Magnetic moments of Lu3Mn6Sb2 (Im-3m)

The starting structure is that of Y3Ni6Ga2 (Im-3m), with Ni replaced by Mn, Y replaced by Lu, and Ga replaced by Sb.

Method
VASP relaxed the atoms and the lattice in PBE, with PBE PAW potentials (Mn_pv, Sb, Lu_3), a 520 eV cutoff, Gaussian smearing of 0.1 eV and 4×4×4 k-points along the computed cell's own vectors. The spins are collinear and spin–orbit coupling is left out, so no moment has an orbital part. An atom's moment is the part within a sphere round it, so the atoms' moments needn't add up to the cell's. In a test, such moments on V to Ni lay typically 0.2 to 0.4 μB from measured ordered moments. In a test, a search of spin orders like the one below ended with antiparallel spins for three in four known antiferromagnets, and with parallel ones for seven in eight ferromagnets.

Computing times, on virtual CPUs of a shared Intel Xeon server
Method | k-points | Work | Runs | Total CPU time
PBE (VASP) | 4×4×4 | 1 cell of 22 atoms, relaxed | 5 | 4.9 h
A total includes any relaxation, mostly from another method's geometry, and further runs for band edges, spin states, other properties or references, whose cells and meshes can differ.

The PBE formation energy is against the pure elements, each relaxed by the same method, and has no fitted corrections. In a test on known compounds, such values lay typically 0.05 eV per atom from measured enthalpies, and over 0.18 in one case of ten. It doesn't show whether the crystal is stable against other compounds.

Results
Property | Method and value
Net spin moment of the 22-atom cell | PBE gives 34.84 μB
Formation energy | PBE gives −0.124 eV/atom
Volume | PBE gives 18.39 Å³ per atom

In PBE the state given has parallel spins, and no gap or one of under 0.1 eV. Its spins started with sizes of 4 μB on Mn. The crystal was first relaxed from a start with parallel spins, and two other patterns of signs were then tried at that geometry. The first state is the one given. The nearest other had antiparallel spins that don't cancel, with a net moment of 27.16 μB for this cell, and lay 5 meV per atom of Mn above it. So small a difference leaves the true order open. The relaxation kept the symmetry of the atoms and their starting spins. Any distortions of under 0.02 Å were then averaged out.

Structure
The crystal is cubic, Im-3m (No. 229), with a = 9.319 Å. These and the sites are of the conventional cell, and the computed one has 22 atoms.

Element | Site | Position | Spin moment in PBE (μB)
Mn | 24h | 0, 0.3559, 0.3559 | 2.93
Sb | 8c | 1/4, 1/4, 1/4 | −0.06
Lu | 12e | 0, 0, 0.2695 | −0.16